Relaxed structures: Ag3SbS3

In Ag3SbS3, one Sb atom in 4 was replaced by Si, Pb or Bi. All runs used one cell of 28 atoms, in which the atoms and the lattice relaxed.

Si substituting for Sb in Ag3SbS3 (R3c), 1 in 4, spin-polarized, relaxed in PBEsol (VASP):
{"group": "R3", "cell": {"a": 10.305, "c": 18.844}, "sites": [["Ag", "9b", 0.0845, 0.3878, 0.7683], ["Ag", "9b", 0.0892, 0.6984, 0.0137], ["Ag", "9b", 0.104, 0.3892, 0.2704], ["Ag", "9b", 0.1087, 0.6764, 0.5026], ["S", "9b", 0.0953, 0.8605, 0.1859], ["S", "9b", 0.0954, 0.233, 0.9379], ["S", "9b", 0.0983, 0.5401, 0.1052], ["S", "9b", 0.1006, 0.8809, 0.6911], ["Sb", "3a", 0, 0, 0.0103], ["Sb", "3a", 0, 0, 0.2576], ["Sb", "3a", 0, 0, 0.5109], ["Si", "3a", 0, 0, 0.7474]]}

Pb substituting for Sb in Ag3SbS3 (R3c), 1 in 4, relaxed in PBEsol (VASP):
{"group": "R3", "cell": {"a": 10.576, "c": 18.336}, "sites": [["Ag", "9b", 0.0831, 0.6995, 0.015], ["Ag", "9b", 0.0857, 0.3943, 0.7613], ["Ag", "9b", 0.0875, 0.3896, 0.2641], ["Ag", "9b", 0.0876, 0.712, 0.521], ["Pb", "3a", 0, 0, 0.7706], ["S", "9b", 0.0926, 0.5606, 0.3516], ["S", "9b", 0.1011, 0.2292, 0.4345], ["S", "9b", 0.1018, 0.8702, 0.1863], ["S", "9b", 0.1021, 0.2299, 0.9339], ["Sb", "3a", 0, 0, 0.0088], ["Sb", "3a", 0, 0, 0.2596], ["Sb", "3a", 0, 0, 0.5096]]}

Bi substituting for Sb in Ag3SbS3 (R3c), 1 in 4, relaxed in PBEsol (VASP):
{"group": "R3", "cell": {"a": 10.769, "c": 17.834}, "sites": [["Ag", "9b", 0.0754, 0.3859, 0.7627], ["Ag", "9b", 0.0789, 0.7008, 0.0149], ["Ag", "9b", 0.0797, 0.704, 0.5189], ["Ag", "9b", 0.0841, 0.3823, 0.2655], ["Bi", "3a", 0, 0, 0.7661], ["S", "9b", 0.1, 0.5605, 0.3524], ["S", "9b", 0.1003, 0.2258, 0.9338], ["S", "9b", 0.1007, 0.8731, 0.1857], ["S", "9b", 0.1041, 0.2267, 0.4349], ["Sb", "3a", 0, 0, 0.0095], ["Sb", "3a", 0, 0, 0.2599], ["Sb", "3a", 0, 0, 0.5099]]}
